BiSi2NbO8 (I-4m2)

The starting structure is that of HfSiO4 (I4_1/amd), with Hf replaced by equal parts of Bi and Nb in one ordered arrangement.

How was it computed?
We optimised the atoms and lattice with plane-wave PBE in Quantum ESPRESSO, keeping the symmetry. For comparison we relaxed it with the machine-learned potential MACE-MPA-0.

Computing times, on virtual CPUs of a shared server
Method | k-points | One run
PBE (Quantum ESPRESSO) | 6×6×6 | 1.8 min on 4 CPUs
MACE-MPA-0 | n/a | under 1 s on 1 CPU
One run is the wall time to compute the 12-atom cell from scratch, at fixed geometry with those k-points, plus any analysis of its bands, orbitals and charges, which differs between methods.

Spin-orbit coupling is left out of the properties listed below, though the crystal holds Bi.

Where are the atoms?
The crystal is tetragonal (I-4m2). Its primitive cell in fractional coordinates:
a, b, c = 5.72, 5.72, 5.72 Å; α, β, γ = 106.04°, 106.04°, 116.58°
O 0.1384 0.3059 0.8325
O 0.0885 0.7847 0.6961
O 0.0885 0.3924 0.3039
O 0.4734 0.3059 0.1675
O 0.6941 0.5266 0.8325
O 0.6076 0.9115 0.6961
O 0.2153 0.9115 0.3039
O 0.6941 0.8616 0.1675
Si 0.25 0.75 0.5
Si 0.5 0.5 0
Nb 0 0 0
Bi 0.75 0.25 0.5

Nb has 8 O at 2.16 to 2.17 Å.

What does the calculation predict?
Property | Method and value
Band gap (eV) | PBE gives 1.11
Formation energy (eV/atom) | PBE gives −2.286, MACE-MPA-0 gives −2.436
Volume per atom (Å³) | PBE gives 11.87, MACE-MPA-0 gives 12.01
Bulk modulus (GPa) | MACE-MPA-0 gives 176
Harmonic-mean electron mass (m_e) | PBE gives 1.412
Harmonic-mean hole mass (m_e) | PBE gives 0.59

In PBE the gap is direct; the valence edge is mainly O p and Bi s; the conduction edge is mainly Nb d. In GPAW, PBE gives a band gap of 1.02 eV.

What is known of its stability?
At 0 K, MACE-MPA-0 finds no imaginary vibration at the zone centre.